Relaxed structures: Pb3Ti2SnO9

Shear strain was applied to Pb3Ti2SnO9 between [001] and [010]. The strain is the decrease of the right angle between them, in hundredths of a radian. Indices refer to the conventional cell of the ordered crystal (Cm). On the tetragonal axes of the simpler crystal in which Ti and Sn aren't told apart, [001] is of the type <111> and [010] is of the type <110>. Only the atoms relaxed in the strained cells.

Pb3Ti2SnO9 (Cm), relaxed in r2SCAN (VASP):
{"group": "Cm", "cell": {"a": 9.978, "b": 5.628, "c": 6.944, "beta": 91.21}, "sites": [["O", "2a", 0.0043, 0.5, 0.9876], ["O", "2a", 0.1659, 0, 0.3289], ["O", "2a", 0.3373, 0.5, 0.6362], ["O", "4b", 0.079, 0.2493, 0.6573], ["O", "4b", 0.2493, 0.2389, 0.0014], ["O", "4b", 0.4173, 0.2485, 0.3221], ["Pb", "2a", 0.0435, 0, 0.9972], ["Pb", "2a", 0.2122, 0.5, 0.3197], ["Pb", "2a", 0.3687, 0, 0.626], ["Sn", "2a", 0.184, 0.5, 0.8189], ["Ti", "2a", 0.022, 0, 0.4881], ["Ti", "2a", 0.3609, 0, 0.1455]]}

Pb3Ti2SnO9 (Cm), +1.5% shear strain between [001] and [010], relaxed in r2SCAN (VASP):
15
Lattice="0.12 -2.8128 4.988 0.1621 2.8155 4.9877 -6.9439 -0.0523 0.0505" pbc="T T T"
O -2.468 0.095 1.64
Pb -4.649 -0.107 2.916
Sn -1.169 -0.012 3.169
O -2.297 -1.392 4.218
O -2.206 1.451 4.204
O 0.06 0.016 4.946
O -4.552 -1.409 5.835
O -4.529 1.394 5.837
Pb -2.412 -0.167 6.34
Ti -5.751 -0.054 6.423
O -6.735 -1.389 7.533
O -6.697 1.306 7.543
O -4.418 -0.021 8.337
Pb 0.208 -0.031 9.55
Ti -3.3 -0.058 9.781

Pb3Ti2SnO9 (Cm), +1.5% shear strain between [001] and [010], relaxed in PBEsol (GPAW):
15
Lattice="0.152 -2.7959 4.9775 0.194 2.7986 4.9775 -6.9205 -0.0519 0.0053" pbc="T T T"
O -2.436 0.105 1.628
Pb -4.63 -0.095 2.87
Sn -1.147 -0.01 3.152
O -2.231 -1.397 4.207
O -2.137 1.455 4.204
O 0.1 0.011 4.939
O -4.482 -1.41 5.778
O -4.463 1.384 5.785
Pb -2.382 -0.162 6.312
Ti -5.699 -0.053 6.366
O -6.633 -1.387 7.484
O -6.605 1.296 7.492
O -4.315 -0.031 8.253
Pb 0.16 -0.027 9.547
Ti -3.27 -0.056 9.725

Pb3Ti2SnO9 (Cm), +3% shear strain between [001] and [010], relaxed in r2SCAN (VASP):
15
Lattice="0.099 -2.8115 4.9882 0.1831 2.8168 4.9875 -6.9439 -0.1045 0.0505" pbc="T T T"
O -2.456 0.08 1.639
Pb -4.653 -0.164 2.922
Sn -1.169 -0.019 3.174
O -2.296 -1.407 4.219
O -2.174 1.451 4.207
O 0.07 0.025 4.944
O -4.551 -1.439 5.826
O -4.511 1.366 5.827
Pb -2.424 -0.197 6.347
Ti -5.757 -0.102 6.431
O -6.741 -1.44 7.528
O -6.673 1.263 7.539
O -4.402 -0.048 8.319
Pb 0.148 -0.044 9.566
Ti -3.324 -0.083 9.784

Pb3Ti2SnO9 (Cm), +3% shear strain between [001] and [010], relaxed in PBEsol (GPAW):
15
Lattice="0.1311 -2.7946 4.9776 0.2149 2.7999 4.9775 -6.9205 -0.1039 0.0053" pbc="T T T"
O -2.419 0.09 1.62
Pb -4.634 -0.156 2.878
Sn -1.146 -0.017 3.156
O -2.235 -1.411 4.204
O -2.112 1.453 4.203
O 0.107 0.022 4.938
O -4.481 -1.435 5.771
O -4.448 1.357 5.776
Pb -2.393 -0.197 6.317
Ti -5.706 -0.102 6.375
O -6.644 -1.435 7.476
O -6.576 1.259 7.49
O -4.305 -0.056 8.239
Pb 0.112 -0.038 9.569
Ti -3.291 -0.084 9.729

Pb3Ti2SnO9 (Cm), +4.5% shear strain between [001] and [010], relaxed in r2SCAN (VASP):
15
Lattice="0.078 -2.8101 4.9883 0.2042 2.8182 4.9874 -6.9439 -0.1568 0.0505" pbc="T T T"
O -2.307 0.061 1.548
Pb -4.701 -0.313 3.009
Sn -1.161 -0.036 3.204
O -2.278 -1.413 4.193
O -2.14 1.479 4.155
Pb -0.18 2.719 4.838
O 0.13 0.057 4.91
O -4.504 -1.443 5.801
O -4.431 1.362 5.79
Pb -2.472 -0.243 6.389
Ti -5.795 -0.204 6.505
O -6.596 1.311 7.421
O -6.757 -1.492 7.455
O -4.387 -0.034 8.257
Ti -3.415 -0.136 9.807

Pb3Ti2SnO9 (Cm), +4.5% shear strain between [001] and [010], relaxed in PBEsol (GPAW):
15
Lattice="0.1101 -2.7933 4.9776 0.2359 2.8012 4.9775 -6.9205 -0.1558 0.0053" pbc="T T T"
O -2.319 0.068 1.556
Pb -4.666 -0.266 2.918
Sn -1.142 -0.029 3.174
O -2.236 -1.419 4.184
O -2.094 1.465 4.165
O 0.136 0.042 4.924
O -4.454 -1.447 5.763
O -4.403 1.339 5.758
Pb -2.42 -0.237 6.339
Ti -5.732 -0.18 6.42
O -6.658 -1.487 7.438
O -6.518 1.269 7.433
O -4.302 -0.058 8.211
Ti -3.343 -0.126 9.741
Pb -0.022 -0.065 9.717
